AuCuSn2 (P312)

The starting structure is that of AuSn (P6_3/mmc), with 1/2 of the Au replaced by Cu in one ordered arrangement.

Method
Structure relaxed by r2SCAN in our DFT code. Relaxed separately: PBEsol (our DFT code) and the machine-learned potential PET-OMAD-S.

Computing times, on virtual CPUs of a shared Intel Xeon (Granite Rapids) server
Method | k-points | One run
r2SCAN (our DFT code) | 5×5×6 | 80 s on 4 CPUs
r2SCAN (VASP) | 5×5×6 | not given
PBEsol (our DFT code) | 5×5×6 | 2.5 min on 2 CPUs
r2SCAN+D3(BJ) (our DFT code) | 5×5×6 | 62 s on 2 CPUs
PET-OMAD-S | n/a | under 1 s on 1 CPU
One run is the wall time to compute the 12-atom cell from scratch, at fixed geometry with those k-points, plus any analysis of its bands, orbitals and charges, which differs between methods.

The density of states is a broadened average over interpolated bands, and can be 20% or more from the value at the Fermi level itself. The k-mesh alone can make changes of about 3% in the density of states, so its trend here is hardly resolved.

Structure
data_AuCuSn2
_symmetry_space_group_name_H-M 'P312'
_symmetry_Int_Tables_number 149
_cell_length_a 7.359
_cell_length_b 7.359
_cell_length_c 5.327
_cell_angle_alpha 90
_cell_angle_beta 90
_cell_angle_gamma 120
loop_
_atom_site_label
_atom_site_fract_x
_atom_site_fract_y
_atom_site_fract_z
Cu1 0 0 0
Cu2 0.6667 0.3333 0.5
Cu3 0.6667 0.3333 0
Sn1 0.3436 0.0208 0.2424
Au1 0.3333 0.6667 0.5
Au2 0.3333 0.6667 0
Au3 0 0 0.5

Stability
At 0 K, PBEsol finds no imaginary vibration at the zone centre.

Properties
Formation energy (eV/atom): r2SCAN gives −0.053, PBEsol gives −0.129, PET-OMAD-S gives −0.121
Bulk modulus (GPa): PET-OMAD-S gives 85
Density of states within 0.4 eV of E_F (states/eV per atom): r2SCAN gives 0.33, PBEsol gives 0.35

Experiment
A sample of this composition has been made, with a cell that fits P-3m1 (Lange et al., 2006).